Monoclinic La8Si7Ge from first principles

La8Si7Ge was built from YGe (Cmcm) by replacing Y by La, then replacing 87.5% of the Ge by Si in an ordered pattern.

Structure relaxed by r2SCAN in our DFT code. Relaxed separately: the hybrid HSE06 (our DFT code) and PBEsol (our DFT code).

Computing times, on virtual CPUs of a shared AMD EPYC server
Method | k-points | One run
r2SCAN (our DFT code) | 5×5×4 | 5 min on 1 CPU
r2SCAN (VASP) | 5×5×4 | not given
PBEsol (our DFT code) | 5×5×4 | 3.2 min on 1 CPU
HSE03 (our DFT code) | 5×5×4 | 1.9 min on 8 CPUs
HSE06 (our DFT code) | 5×5×4 | 1.9 min on 8 CPUs
One run is the wall time to compute the 16-atom cell from scratch, at fixed geometry with those k-points, plus any analysis of its bands, orbitals and charges, which differs between methods.

HSE06 tends to make a metal's bands too wide and its moments too large, so a GGA is often nearer to measurement. The density of states is a broadened average over interpolated bands, and can be 20% or more from the value at the Fermi level itself. The k-mesh alone can make changes of about 3% in the density of states, so its trend here is hardly resolved.

The crystal is monoclinic (Cm). Its primitive cell in fractional coordinates:
a, b, c = 7.297, 7.297, 9.203 Å; α, β, γ = 108.34°, 71.66°, 113.4°
Si 0.0564 0.1919 0.2838
Si 0.0592 0.1994 0.7849
Si 0.5581 0.6936 0.2838
Si 0.5506 0.6908 0.7849
Si 0.4423 0.3077 0.2161
Si 0.442 0.308 0.7169
Si 0.9428 0.8072 0.2165
Ge 0.9479 0.8021 0.7135
La 0.764 0.483 0.4289
La 0.764 0.4831 0.9313
La 0.267 0.986 0.4289
La 0.2669 0.986 0.9313
La 0.7349 0.0151 0.0692
La 0.7344 0.0156 0.5705
La 0.2339 0.5161 0.0714
La 0.2356 0.5144 0.5682

At 0 K, the machine-learned potential PET-MAD-S 1.6 finds no imaginary vibration in a supercell of 64 atoms.

Formation energy (eV/atom): r2SCAN gives −0.809, HSE06 gives −0.842, PBEsol gives −0.783
Volume per atom (Å³): r2SCAN gives 26.04, HSE06 gives 25.82, PBEsol gives 24.89
Density of states within 0.4 eV of E_F (states/eV per atom): r2SCAN gives 0.76, HSE06 gives 0.63, PBEsol gives 0.82

It has no band gap in r2SCAN, and the states at the Fermi level are mainly La d. It has none in HSE03 or HSE06 either.